Relaxed structures: Ga4Al4AsSb7

In Ga4Al4AsSb7, one Al atom in 12 (site 4 of 4) was replaced by Mg, Ge or Sn. All runs used one cell of 48 atoms, in which the atoms and the lattice relaxed.

Ga4Al4AsSb7 (Cm), relaxed in PBEsol:
{"group": "Cm", "cell": {"a": 14.24, "b": 4.306, "c": 14.866, "beta": 100.19}, "sites": [["Al", "2a", 0.0039, 0.5, 0.7524], ["Al", "2a", 0.2506, 0.5, 0.115], ["Al", "2a", 0.252, 0.5, 0.6278], ["Al", "2a", 0.4877, 0.5, 0.9995], ["As", "2a", 0.3108, 0.5, 0.9682], ["Ga", "2a", 0.0001, 0.5, 0.2487], ["Ga", "2a", 0.0008, 0, 0.4989], ["Ga", "2a", 0.2505, 0, 0.372], ["Ga", "2a", 0.2544, 0, 0.8852], ["Sb", "2a", 0.0594, 0.5, 0.0908], ["Sb", "2a", 0.0626, 0, 0.3426], ["Sb", "2a", 0.063, 0.5, 0.5932], ["Sb", "2a", 0.0651, 0, 0.8489], ["Sb", "2a", 0.3117, 0, 0.2135], ["Sb", "2a", 0.313, 0.5, 0.4677], ["Sb", "2a", 0.3143, 0, 0.7255]]}

Mg substituting for Al (site 4 of 4) in Ga4Al4AsSb7 (Cm), 1 in 12, relaxed in r2SCAN:
48
Lattice="7.1658 -6.4672 -0.0087 -7.1658 -6.4672 0.0087 2.6236 0 -14.7367" pbc="T T T"
Al 2.84 -8.616 -14.733
Al -4.382 -6.467 -14.686
Al 2.84 -4.318 -14.733
As 5.277 -8.65 -14.271
As 5.277 -4.285 -14.271
As -1.984 -6.467 -14.172
Ga 5.834 -6.467 -13.062
Ga -1.334 -8.595 -13.008
Ga -1.334 -4.339 -13.008
Sb 1.299 -8.616 -12.519
Sb 8.434 -6.467 -12.5
Sb 1.299 -4.318 -12.519
Al 1.918 -10.769 -11.092
Al 1.923 -6.467 -11.094
Al 1.918 -2.165 -11.092
Sb -2.61 -8.636 -10.66
Sb 4.561 -6.467 -10.708
Sb -2.61 -4.299 -10.66
Al 5.199 -8.609 -9.257
Al 5.199 -4.326 -9.257
Al -1.975 -6.467 -9.245
Sb 0.645 -6.467 -8.755
Sb 0.65 -10.775 -8.746
Sb 0.65 -2.159 -8.746
Ga 8.462 -6.467 -7.364
Ga 1.288 -8.617 -7.347
Ga 1.288 -4.317 -7.347
Sb 3.903 -8.602 -6.917
Sb -3.266 -6.467 -6.896
Sb 3.903 -4.332 -6.917
Ga -2.642 -8.642 -5.491
Ga 4.572 -6.467 -5.481
Ga -2.642 -4.292 -5.491
Sb -0.028 -8.604 -5.058
Sb 7.18 -6.467 -5.055
Sb -0.028 -4.33 -5.058
Ga 0.655 -10.751 -3.67
Ga 0.655 -2.183 -3.67
Ga 0.689 -6.467 -3.648
Sb -3.929 -8.664 -3.198
Sb 3.288 -6.467 -3.16
Sb -3.929 -4.271 -3.198
Al 3.88 -8.637 -1.713
Al 3.88 -4.297 -1.713
Mg -3.277 -6.467 -1.641
Sb -0.608 -10.775 -1.338
Sb -0.52 -6.467 -1.328
Sb -0.608 -2.159 -1.338

Mg substituting for Al (site 4 of 4) in Ga4Al4AsSb7 (Cm), 1 in 12, relaxed in PBEsol:
48
Lattice="7.1424 -6.4458 -0.011 -7.1424 -6.4458 0.011 2.6199 0 -14.6861" pbc="T T T"
Al 2.838 -8.59 -14.682
Al 2.838 -4.302 -14.682
Al -4.366 -6.446 -14.633
As 5.269 -8.623 -14.216
As 5.269 -4.268 -14.216
As -1.972 -6.446 -14.115
Ga -1.324 -8.568 -12.96
Ga 5.817 -6.446 -13.023
Ga -1.324 -4.323 -12.96
Sb 1.297 -8.586 -12.481
Sb 8.406 -6.446 -12.461
Sb 1.297 -4.305 -12.481
Al 1.914 -10.733 -11.054
Al 1.92 -6.446 -11.054
Al 1.914 -2.159 -11.054
Sb 4.551 -6.446 -10.678
Sb -2.596 -8.609 -10.623
Sb -2.596 -4.283 -10.623
Al 5.185 -8.578 -9.225
Al -1.967 -6.446 -9.212
Al 5.185 -4.314 -9.225
Sb 0.652 -10.739 -8.714
Sb 0.646 -6.446 -8.722
Sb 0.652 -2.152 -8.714
Ga 1.287 -8.589 -7.32
Ga 8.438 -6.446 -7.341
Ga 1.287 -4.303 -7.32
Sb 3.892 -8.572 -6.892
Sb -3.253 -6.446 -6.871
Sb 3.892 -4.32 -6.892
Ga -2.632 -8.613 -5.473
Ga 4.562 -6.446 -5.461
Ga -2.632 -4.278 -5.473
Sb -0.027 -8.575 -5.04
Sb 7.161 -6.446 -5.04
Sb -0.027 -4.317 -5.04
Ga 0.651 -10.715 -3.659
Ga 0.651 -2.177 -3.659
Ga 0.691 -6.446 -3.639
Sb -3.916 -8.63 -3.188
Sb 3.28 -6.446 -3.151
Sb -3.916 -4.262 -3.188
Al 3.866 -8.611 -1.708
Al 3.866 -4.28 -1.708
Mg -3.264 -6.446 -1.628
Sb -0.608 -10.74 -1.336
Sb -0.516 -6.446 -1.326
Sb -0.608 -2.152 -1.336

Ge substituting for Al (site 4 of 4) in Ga4Al4AsSb7 (Cm), 1 in 12, relaxed in r2SCAN:
48
Lattice="7.1525 -6.5042 -0.0057 -7.1525 -6.5042 0.0057 2.6127 0 -14.6839" pbc="T T T"
Al 2.779 -8.689 -14.654
Al -4.38 -6.504 -14.672
Al 2.779 -4.319 -14.654
As 5.219 -8.666 -14.216
As -1.93 -6.504 -14.199
As 5.219 -4.343 -14.216
Ga -1.325 -8.687 -13.022
Ga 5.814 -6.504 -13.008
Ga -1.325 -4.321 -13.022
Sb 8.441 -6.504 -12.464
Sb 1.287 -8.67 -12.445
Sb 1.287 -4.338 -12.445
Al 1.923 -10.844 -11.049
Al 1.926 -6.504 -11.04
Al 1.923 -2.165 -11.049
Sb -2.593 -8.669 -10.656
Sb -2.593 -4.339 -10.656
Sb 4.558 -6.504 -10.639
Al 5.191 -8.678 -9.228
Al -1.955 -6.504 -9.233
Al 5.191 -4.33 -9.228
Sb 0.651 -10.84 -8.715
Sb 0.653 -6.504 -8.707
Sb 0.651 -2.168 -8.715
Ga 1.301 -8.676 -7.334
Ga 8.453 -6.504 -7.345
Ga 1.301 -4.332 -7.334
Sb 3.902 -8.679 -6.868
Sb -3.249 -6.504 -6.881
Sb 3.902 -4.33 -6.868
Ga -2.602 -8.659 -5.471
Ga 4.531 -6.504 -5.47
Ga -2.602 -4.349 -5.471
Sb 0.009 -8.68 -5.028
Sb 7.149 -6.504 -5.047
Sb 0.009 -4.329 -5.028
Ga 0.651 -6.504 -3.674
Ga 0.625 -10.856 -3.648
Ga 0.625 -2.152 -3.648
Sb -3.916 -8.696 -3.134
Sb 3.245 -6.504 -3.132
Sb -3.916 -4.313 -3.134
Al 3.858 -8.66 -1.666
Ge -3.277 -6.504 -1.695
Al 3.858 -4.349 -1.666
Sb -0.624 -10.84 -1.324
Sb -0.57 -6.504 -1.323
Sb -0.624 -2.168 -1.324

Ge substituting for Al (site 4 of 4) in Ga4Al4AsSb7 (Cm), 1 in 12, relaxed in PBEsol:
48
Lattice="7.1287 -6.4869 -0.0078 -7.1287 -6.4869 0.0078 2.6083 0 -14.6274" pbc="T T T"
Al 2.77 -8.666 -14.595
Al -4.357 -6.487 -14.615
Al 2.77 -4.307 -14.595
As 5.206 -8.639 -14.155
As 5.206 -4.335 -14.155
As -1.91 -6.487 -14.144
Ga -1.317 -8.666 -12.979
Ga 5.8 -6.487 -12.961
Ga -1.317 -4.308 -12.979
Sb 1.281 -8.648 -12.395
Sb 8.416 -6.487 -12.419
Sb 1.281 -4.326 -12.395
Al 1.919 -10.816 -11.005
Al 1.923 -6.487 -10.995
Al 1.919 -2.158 -11.005
Sb -2.579 -8.645 -10.621
Sb 4.549 -6.487 -10.602
Sb -2.579 -4.329 -10.621
Al 5.175 -8.657 -9.194
Al -1.946 -6.487 -9.199
Al 5.175 -4.317 -9.194
Sb 0.651 -10.812 -8.677
Sb 0.654 -6.487 -8.669
Sb 0.651 -2.162 -8.677
Ga 1.3 -8.654 -7.306
Ga 8.429 -6.487 -7.319
Ga 1.3 -4.32 -7.306
Sb -3.234 -6.487 -6.852
Sb 3.891 -8.657 -6.84
Sb 3.891 -4.316 -6.84
Ga 4.515 -6.487 -5.452
Ga -2.588 -8.635 -5.447
Ga -2.588 -4.339 -5.447
Sb 0.014 -8.659 -5.008
Sb 7.124 -6.487 -5.032
Sb 0.014 -4.315 -5.008
Ga 0.645 -6.487 -3.661
Ga 0.625 -10.831 -3.634
Ga 0.625 -2.143 -3.634
Sb -3.9 -8.672 -3.119
Sb 3.232 -6.487 -3.123
Sb -3.9 -4.302 -3.119
Al 3.845 -8.634 -1.658
Ge -3.265 -6.487 -1.692
Al 3.845 -4.34 -1.658
Sb -0.623 -10.812 -1.319
Sb -0.576 -6.487 -1.318
Sb -0.623 -2.162 -1.319

Sn substituting for Al (site 4 of 4) in Ga4Al4AsSb7 (Cm), 1 in 12, relaxed in r2SCAN:
48
Lattice="7.169 -6.5261 -0.0088 -7.169 -6.5261 0.0088 2.6251 0 -14.7252" pbc="T T T"
Al 2.818 -8.738 -14.676
Al -4.411 -6.526 -14.686
Al 2.818 -4.314 -14.676
As 5.257 -8.705 -14.246
As 5.257 -4.347 -14.246
As -1.984 -6.526 -14.118
Ga 5.825 -6.526 -13.051
Ga -1.328 -8.73 -13.02
Ga -1.328 -4.322 -13.02
Sb 1.299 -8.697 -12.477
Sb 8.449 -6.526 -12.484
Sb 1.299 -4.355 -12.477
Al 1.932 -10.877 -11.077
Al 1.937 -6.526 -11.068
Al 1.932 -2.175 -11.077
Sb -2.6 -8.707 -10.659
Sb 4.572 -6.526 -10.678
Sb -2.6 -4.345 -10.659
Al 5.206 -8.695 -9.258
Al -1.959 -6.526 -9.257
Al 5.206 -4.357 -9.258
Sb 0.653 -10.874 -8.74
Sb 0.654 -6.526 -8.735
Sb 0.653 -2.178 -8.74
Ga 1.304 -8.703 -7.36
Ga 8.469 -6.526 -7.379
Ga 1.304 -4.349 -7.36
Sb 3.912 -8.69 -6.906
Sb -3.265 -6.526 -6.909
Sb 3.912 -4.362 -6.906
Ga -2.611 -8.7 -5.53
Ga 4.555 -6.526 -5.491
Ga -2.611 -4.352 -5.53
Sb -0.003 -8.7 -5.054
Sb 7.174 -6.526 -5.069
Sb -0.003 -4.352 -5.054
Ga 0.602 -10.879 -3.671
Ga 0.683 -6.526 -3.704
Ga 0.602 -2.173 -3.671
Sb -3.948 -8.818 -3.213
Sb -3.948 -4.234 -3.213
Sb 3.277 -6.526 -3.147
Al 3.87 -8.673 -1.666
Sn -3.278 -6.526 -1.692
Al 3.87 -4.379 -1.666
Sb -0.62 -10.877 -1.325
Sb -0.446 -6.526 -1.308
Sb -0.62 -2.175 -1.325

Sn substituting for Al (site 4 of 4) in Ga4Al4AsSb7 (Cm), 1 in 12, relaxed in PBEsol:
48
Lattice="7.1543 -6.4925 -0.0133 -7.1543 -6.4925 0.0133 2.6289 0 -14.6925" pbc="T T T"
Al -4.39 -6.493 -14.65
Al 2.82 -8.693 -14.643
Al 2.82 -4.292 -14.643
As 5.257 -8.658 -14.213
As 5.257 -4.327 -14.213
As -1.965 -6.493 -14.085
Ga -1.317 -8.687 -12.976
Ga 5.825 -6.493 -13.015
Ga -1.317 -4.298 -12.976
Sb 1.3 -8.651 -12.453
Sb 8.438 -6.493 -12.465
Sb 1.3 -4.334 -12.453
Al 1.93 -10.821 -11.051
Al 1.93 -2.164 -11.051
Al 1.936 -6.493 -11.04
Sb 4.566 -6.493 -10.66
Sb -2.593 -8.662 -10.633
Sb -2.593 -4.323 -10.633
Al 5.198 -8.65 -9.234
Al -1.95 -6.493 -9.229
Al 5.198 -4.336 -9.234
Sb 0.655 -10.818 -8.72
Sb 0.656 -6.493 -8.712
Sb 0.655 -2.167 -8.72
Ga 8.457 -6.493 -7.367
Ga 1.307 -8.659 -7.342
Ga 1.307 -4.326 -7.342
Sb 3.906 -8.646 -6.891
Sb -3.255 -6.493 -6.892
Sb 3.906 -4.339 -6.891
Ga -2.596 -8.654 -5.516
Ga 4.548 -6.493 -5.478
Ga -2.596 -4.331 -5.516
Sb 7.16 -6.493 -5.068
Sb 0.004 -8.659 -5.045
Sb 0.004 -4.326 -5.045
Ga 0.607 -10.828 -3.663
Ga 0.686 -6.493 -3.701
Ga 0.607 -2.157 -3.663
Sb -3.936 -8.771 -3.21
Sb -3.936 -4.214 -3.21
Sb 3.271 -6.493 -3.142
Al 3.867 -8.631 -1.663
Sn -3.265 -6.493 -1.687
Al 3.867 -4.354 -1.663
Sb -0.617 -10.821 -1.327
Sb -0.444 -6.493 -1.313
Sb -0.617 -2.164 -1.327
